Monoclinic LiGaSTe from first principles

LiGaSTe was built from InGaSTe (Pm; itself made from InS by substitution) by replacing In by Li.

PBE: plane-wave DFT (GPAW), gave the structure
PET-OMat-S: machine-learned potential, relaxed for itself

Computing times, on virtual CPUs of a shared server
Method | k-points | One run
PBE (GPAW) | 6×9×4 | 2.8 min on 2 CPUs
PET-OMat-S | n/a | under 1 s on 1 CPU
One run is the wall time to compute the 8-atom cell from scratch, at fixed geometry with those k-points, plus any analysis of its bands, orbitals and charges, which differs between methods.

An atom moved by 3.2 Å as the cell relaxed, so its bonds may not be those that it was built with. A machine-learned potential finds that this structure, once disturbed, distorts and gains at least 28 meV per atom. The density of states is a broadened average over interpolated bands, and can be 20% or more from the value at the Fermi level itself. The orbitals' densities at the program's own Fermi level add up to more than the PBE density of states. Two such values in three are over 10% too low, and some by half. The formation energy's elemental references include the S8 molecule. A review of the runs doubts the volume per atom, band gap, formation energy and density of states, as the cell's symmetry or starting geometry may have kept it from a lower structure.

data_LiGaSTe
_symmetry_space_group_name_H-M 'Pm'
_symmetry_Int_Tables_number 6
_cell_length_a 5.857
_cell_length_b 3.829
_cell_length_c 9.213
_cell_angle_alpha 90
_cell_angle_beta 93.91
_cell_angle_gamma 90
loop_
_atom_site_label
_atom_site_fract_x
_atom_site_fract_y
_atom_site_fract_z
S1 0.1865 0.5 0.7939
S2 0.7156 0 0.6104
Ga1 0.8441 0 0.0739
Ga2 0.9565 0 0.8181
Li1 0.9427 0.5 0.5424
Li2 0.4975 0.5 0.6512
Te1 0.647 0.5 0.2371
Te2 0.2102 0 0.2731

Property | PBE | PET-OMat-S
Formation energy (eV/atom) | −0.623 | −0.629
Volume per atom (Å³) | 25.77 | 25.95
Density of states at E_F (states/eV per atom) | 0.15 | n/a

It has no band gap in PBE, and the states at the Fermi level are mainly Te p. Local-orbital PBEsol in the program SIESTA has no result, as its relaxation didn't settle in 14 steps.

At 0 K, PET-OMat-S finds almost no stiffness against one strain.